Crystal record: Ag2AuIn (F-43m)

Ag2AuIn was modelled from Ag2ZnIn (R3m) by replacing Zn by Au.

Our DFT code relaxed the cell in r2SCAN, with our DFT code's soft PAW datasets, plane waves to 500 eV, Gaussian smearing of 0.1 eV. A copy was also relaxed with PBEsol (our DFT code).

Computing times, on virtual CPUs of a shared AMD EPYC server
Method | k-points | One run
r2SCAN (our DFT code) | 9×9×9 | 57 s on 1 CPU
PBEsol (our DFT code) | 9×9×9 | 36 s on 1 CPU
LAK (VASP) | 9×9×9 | not given
HSE06 (our DFT code) | 7×7×7 | 84 s on 2 CPUs
HSEsol (our DFT code) | 7×7×7 | 85 s on 2 CPUs
One run is the wall time to compute the 4-atom cell from scratch, at fixed geometry with those k-points, plus any analysis of its bands, orbitals and charges, which differs between methods.

A machine-learned potential finds that this structure, once disturbed, distorts and gains at least 17 meV per atom. The plasma energy is the unscreened one, from the bands' slopes on the Fermi surface, which was sampled on a fine grid of its own, and not on the k-mesh. It is not the plasmon's energy, which is shifted by transitions between bands. Among metals that have been measured, Drude fits to optical data mostly come within 10% of such values for simple and noble metals. They are up to about 40% lower for transition metals and their compounds, and lower still for strongly correlated ones. Spin-orbit coupling can matter with Au: in tests on metals with 5d elements, it lowered the plasma energy by 5% typically and 17% at most. The product ρλ of resistivity and mean free path follows from the Fermi surface alone, which was sampled on a fine grid of its own, and not on the k-mesh. It assumes one mean free path λ for all electrons, and gives neither ρ nor λ by itself. The smaller it is, the less resistivity a thin film's or wire's surfaces add. As a guide to real films it is rough: among metals that have been measured, fits to resistivity against thickness match it for some, and are larger for most, at times tenfold. Spin-orbit coupling can matter with Au: in tests on W and Pt, it raised ρλ by 10 to 25%.

The crystal is cubic (F-43m). Its primitive cell in POSCAR format:
Ag2AuIn
1.0
2.3531 1.3586 3.8425
-2.3531 1.3586 3.8425
0 -2.7171 3.8425
Au Ag In
1 2 1
Direct
0.4804 0.4804 0.4804
0.9804 0.9804 0.9804
0.7304 0.7304 0.7304
0.2304 0.2304 0.2304

Method | Formation energy (eV/atom) | Volume per atom (Å³) | Drude plasma energy (mean over directions), in eV | Resistivity times mean free path, ρλ (mean over directions), in 10⁻¹⁶ Ω m²
r2SCAN | −0.114 | 18.43 | 8.39 | 9.7
PBEsol | −0.109 | 17.87 | 8.37 | 9.4

It has no band gap in r2SCAN. It has none in HSE06 or HSEsol either. PBEsol+D3(BJ) in the program VASP has no result, as it relaxes the parent to another structure.

At 0 K, PBEsol finds almost no stiffness against one strain.